Relaxed structures: Sr4GeSeI2

In Sr4GeSeI2, every I atom was replaced by Cl or Br. Each began in the structure of Sr4GeSeI2, and the atoms and the lattice relaxed within its symmetry.

Sr4GeSeI2 (P2/m), relaxed in r2SCAN (VASP):
{"group": "P2/m", "cell": {"a": 8.006, "b": 4.655, "c": 8.341, "beta": 108.83}, "sites": [["Ge", "1a", 0, 0, 0], ["I", "1f", 0, 0.5, 0.5], ["I", "1g", 0.5, 0, 0.5], ["Se", "1e", 0.5, 0.5, 0], ["Sr", "2m", 0.2539, 0, 0.8002], ["Sr", "2n", 0.2229, 0.5, 0.2012]]}

Sr4GeSeI2 (P2/m), relaxed in PBEsol (GPAW):
{"group": "P2/m", "cell": {"a": 7.89, "b": 4.59, "c": 8.211, "beta": 108.89}, "sites": [["Ge", "1a", 0, 0, 0], ["I", "1f", 0, 0.5, 0.5], ["I", "1g", 0.5, 0, 0.5], ["Se", "1e", 0.5, 0.5, 0], ["Sr", "2m", 0.2548, 0, 0.7976], ["Sr", "2n", 0.2252, 0.5, 0.2038]]}

Sr4GeSeI2 (P2/m), relaxed in r2SCAN+D3(BJ) (VASP):
{"group": "P2/m", "cell": {"a": 7.951, "b": 4.626, "c": 8.263, "beta": 108.89}, "sites": [["Ge", "1a", 0, 0, 0], ["I", "1f", 0, 0.5, 0.5], ["I", "1g", 0.5, 0, 0.5], ["Se", "1e", 0.5, 0.5, 0], ["Sr", "2m", 0.254, 0, 0.7986], ["Sr", "2n", 0.224, 0.5, 0.2026]]}

Sr4GeSeI2 (P2/m), relaxed in LDA (SIESTA):
{"group": "P2/m", "cell": {"a": 7.765, "b": 4.527, "c": 8.104, "beta": 108.88}, "sites": [["Ge", "1a", 0, 0, 0], ["I", "1f", 0, 0.5, 0.5], ["I", "1g", 0.5, 0, 0.5], ["Se", "1e", 0.5, 0.5, 0], ["Sr", "2m", 0.2542, 0, 0.7966], ["Sr", "2n", 0.2258, 0.5, 0.2048]]}

Sr4GeSeCl2 (P2/m), relaxed in PBEsol (GPAW):
{"group": "P2/m", "cell": {"a": 7.475, "b": 4.462, "c": 7.748, "beta": 110.29}, "sites": [["Cl", "1e", 0.5, 0.5, 0], ["Cl", "1g", 0.5, 0, 0.5], ["Ge", "1a", 0, 0, 0], ["Se", "1f", 0, 0.5, 0.5], ["Sr", "2m", 0.231, 0, 0.7543], ["Sr", "2n", 0.2313, 0.5, 0.2366]]}

Sr4GeSeBr2 (P2/m), relaxed in PBEsol (GPAW):
{"group": "P2/m", "cell": {"a": 7.785, "b": 4.525, "c": 7.808, "beta": 109.67}, "sites": [["Br", "1e", 0.5, 0.5, 0], ["Br", "1g", 0.5, 0, 0.5], ["Ge", "1a", 0, 0, 0], ["Se", "1f", 0, 0.5, 0.5], ["Sr", "2m", 0.2182, 0, 0.7502], ["Sr", "2n", 0.219, 0.5, 0.2311]]}

Sr4GeSeBr2 (P2/m), relaxed in r2SCAN+D3(BJ) (VASP):
{"group": "P2/m", "cell": {"a": 7.821, "b": 4.565, "c": 7.852, "beta": 109.69}, "sites": [["Br", "1e", 0.5, 0.5, 0], ["Br", "1g", 0.5, 0, 0.5], ["Ge", "1a", 0, 0, 0], ["Se", "1f", 0, 0.5, 0.5], ["Sr", "2m", 0.217, 0, 0.751], ["Sr", "2n", 0.2173, 0.5, 0.2292]]}

Sr4GeSeBr2 (P2/m), relaxed in LDA (SIESTA):
{"group": "P2/m", "cell": {"a": 7.635, "b": 4.475, "c": 7.705, "beta": 109.79}, "sites": [["Br", "1e", 0.5, 0.5, 0], ["Br", "1g", 0.5, 0, 0.5], ["Ge", "1a", 0, 0, 0], ["Se", "1f", 0, 0.5, 0.5], ["Sr", "2m", 0.2201, 0, 0.751], ["Sr", "2n", 0.2208, 0.5, 0.2318]]}

Sr4GeSeBr2 (P2/m), held on the lattice of Sr4GeSeI2, relaxed in r2SCAN (VASP):
{"group": "P2/m", "cell": {"a": 8.006, "b": 4.655, "c": 8.341, "beta": 108.83}, "sites": [["Br", "1f", 0, 0.5, 0.5], ["Br", "1g", 0.5, 0, 0.5], ["Ge", "1a", 0, 0, 0], ["Se", "1e", 0.5, 0.5, 0], ["Sr", "2m", 0.2504, 0, 0.7932], ["Sr", "2n", 0.2243, 0.5, 0.2083]]}

Sr4GeSeBr2 (P2/m), held on the lattice of Sr4GeSeI2, relaxed in PBEsol (GPAW):
{"group": "P2/m", "cell": {"a": 7.891, "b": 4.588, "c": 8.212, "beta": 108.88}, "sites": [["Br", "1f", 0, 0.5, 0.5], ["Br", "1g", 0.5, 0, 0.5], ["Ge", "1a", 0, 0, 0], ["Se", "1e", 0.5, 0.5, 0], ["Sr", "2m", 0.2512, 0, 0.7902], ["Sr", "2n", 0.2268, 0.5, 0.2113]]}
